TaV2MoP4 (Pmm2)

This crystal was derived from TaNb2MoP4 (Pmm2; itself made from MoP by substitution) by replacing Nb by V.

The geometry is from r2SCAN (500 eV cutoff) under symmetry constraints. Values from the hybrid HSE06 follow a separate relaxation.

Computing times, on virtual CPUs of a shared AMD EPYC server
Method | k-points | One run
r2SCAN | 11×11×3 | 48 s on 1 CPU
r2SCAN+D3(BJ)-ATM | 11×11×3 | 38 s on 1 CPU
HSE06 | 9×9×3 | 57 s on 4 CPUs
One run is the wall time to compute the 8-atom cell from scratch, at fixed geometry with those k-points, plus any analysis of its bands, orbitals and charges, which differs between methods.

The formation energy's elemental references include orthorhombic P. The resistivity is only the part that phonons cause in a perfect, ordered crystal, by the Boltzmann equation with harmonic phonons and no thermal expansion. In tests, half of 74 compounds measured 1.1 to 2 times r2SCAN's value, or 1.2 to 2.1 times PBEsol's, in part from their defects. A quarter measured more, carbides often several times as much, and a few about a third less than was computed. Spin-orbit coupling is left out, and can matter with Ta: in tests with Ta, W, Re, Ir and Pt, leaving it out put the resistivity 4 to 36% low. The mean over directions is the inverse of the mean conductivity, and is near a polycrystal's value. HSE06 tends to make a metal's bands too wide and its moments too large, so a GGA is often nearer to measurement.

Formation energy (eV/atom): r2SCAN gives −0.856, HSE06 gives −0.918
Volume per atom (Å³): r2SCAN gives 14.20, HSE06 gives 13.87
Resistivity from phonons at 300 K (mean over directions), in μΩ cm: r2SCAN gives 36.1

It has no band gap in r2SCAN, and the states at the Fermi level are mainly V d and Mo d. It has none in HSE06 either.

At 0 K, r2SCAN finds no imaginary vibration in a supercell of 256 atoms.

{"space_group": "Pmm2 (No. 25)", "abc_angstrom": [3.187, 3.214, 11.09], "angles": [90, 90, 90], "sites": [["P", "1d", 0.5, 0.5, 0.9279], ["P", "1c", 0.5, 0, 0.6735], ["P", "1d", 0.5, 0.5, 0.4032], ["P", "1c", 0.5, 0, 0.1635], ["V", "1a", 0, 0, 0.0011], ["V", "1b", 0, 0.5, 0.2412], ["Mo", "1b", 0, 0.5, 0.7579], ["Ta", "1a", 0, 0, 0.4985]]}